Relaxed structures: LaScSe2

The outermost plane of La on both faces of a (11-20) film of LaScSe2 was replaced by Y, Sm or Lu. The film has 24 atoms in its cell. They relaxed, at the in-plane lattice that an earlier step gave it.

A (11-20) film of LaScSe2, about 12 Å thick (on the ordered crystal's own axes), relaxed in PBEsol:
24
Lattice="7.1506 -0.003 0 -2.2084 6.5235 0 0 0 22.9363" pbc="T T F"
Se 1.461 1.621 6.374
Se 3.481 4.899 6.374
La -1.104 3.262 6.598
Sc 3.575 -0.001 6.893
Sc 2.471 3.26 8.336
La 0 0 8.43
Se 4.638 1.63 8.535
Se 0.304 4.891 8.535
Sc 3.575 -0.001 10.407
Se 1.474 1.731 10.445
Se 3.469 4.79 10.445
La -1.104 3.262 10.501
La 0 0 12.435
Se 4.573 1.528 12.491
Sc 2.471 3.26 12.53
Se 0.369 4.992 12.491
Se 1.408 1.629 14.402
Se 3.534 4.891 14.402
La -1.104 3.262 14.506
Sc 3.575 -0.001 14.6
Sc 2.471 3.26 16.043
La 0 0 16.339
Se 4.585 1.638 16.562
Se 0.357 4.883 16.562

A (11-20) film of LaScSe2, about 12 Å thick (on the ordered crystal's own axes), with Y for the outermost La, relaxed in PBEsol:
24
Lattice="7.1506 -0.003 0 -2.2084 6.5235 0 0 0 23.1892" pbc="T T F"
Se 1.372 1.683 6.535
Se 3.57 4.838 6.535
Y -1.104 3.262 6.927
Sc 3.575 -0.001 6.986
Sc 2.471 3.26 8.474
La 0 0 8.576
Se 4.643 1.63 8.634
Se 0.299 4.89 8.634
Sc 3.575 -0.001 10.514
Se 1.48 1.737 10.582
La -1.104 3.262 10.637
Se 3.462 4.784 10.582
La 0 0 12.552
Se 4.566 1.522 12.608
Se 0.376 4.999 12.608
Sc 2.471 3.26 12.675
Se 1.404 1.629 14.555
La -1.104 3.262 14.613
Se 3.539 4.892 14.555
Sc 3.575 -0.001 14.715
Sc 2.471 3.26 16.203
Y 0 0 16.262
Se 4.674 1.576 16.655
Se 0.268 4.945 16.655

A (11-20) film of LaScSe2, about 12 Å thick (on the ordered crystal's own axes), with Sm for the outermost La, spin-polarized, relaxed in PBEsol:
24
Lattice="7.1506 -0.003 0 -2.2084 6.5235 0 0 0 23.1892" pbc="T T F"
Se 1.466 1.619 6.519
Se 3.476 4.901 6.519
Sm -1.104 3.262 6.685
Sc 3.575 -0.001 7.024
Sc 2.471 3.26 8.484
La 0 0 8.57
Se 4.658 1.65 8.635
Se 0.284 4.871 8.635
Sc 3.575 -0.001 10.535
Se 1.479 1.731 10.569
Se 3.463 4.79 10.569
La -1.104 3.262 10.659
La 0 0 12.53
Se 4.567 1.528 12.62
Se 0.375 4.992 12.62
Sc 2.471 3.26 12.655
Se 1.388 1.609 14.554
La -1.104 3.262 14.619
Se 3.554 4.911 14.554
Sc 3.575 -0.001 14.706
Sc 2.471 3.26 16.166
Sm 0 0 16.504
Se 4.581 1.64 16.67
Se 0.362 4.881 16.67

A (11-20) film of LaScSe2, about 12 Å thick (on the ordered crystal's own axes), with Lu for the outermost La, relaxed in PBEsol:
24
Lattice="7.1506 -0.003 0 -2.2084 6.5235 0 0 0 23.1892" pbc="T T F"
Se 1.313 1.733 6.552
Se 3.629 4.788 6.552
Sc 3.575 -0.001 6.971
Lu -1.104 3.262 6.995
Sc 2.471 3.26 8.494
La 0 0 8.587
Se 4.648 1.637 8.613
Se 0.295 4.884 8.613
Sc 3.575 -0.001 10.503
Se 1.483 1.737 10.589
La -1.104 3.262 10.642
Se 3.459 4.784 10.589
La 0 0 12.547
Se 4.563 1.522 12.6
Se 0.379 4.999 12.6
Sc 2.471 3.26 12.686
Se 1.399 1.622 14.576
La -1.104 3.262 14.603
Se 3.543 4.898 14.576
Sc 3.575 -0.001 14.695
Lu 0 0 16.194
Sc 2.471 3.26 16.218
Se 4.733 1.526 16.637
Se 0.209 4.994 16.637
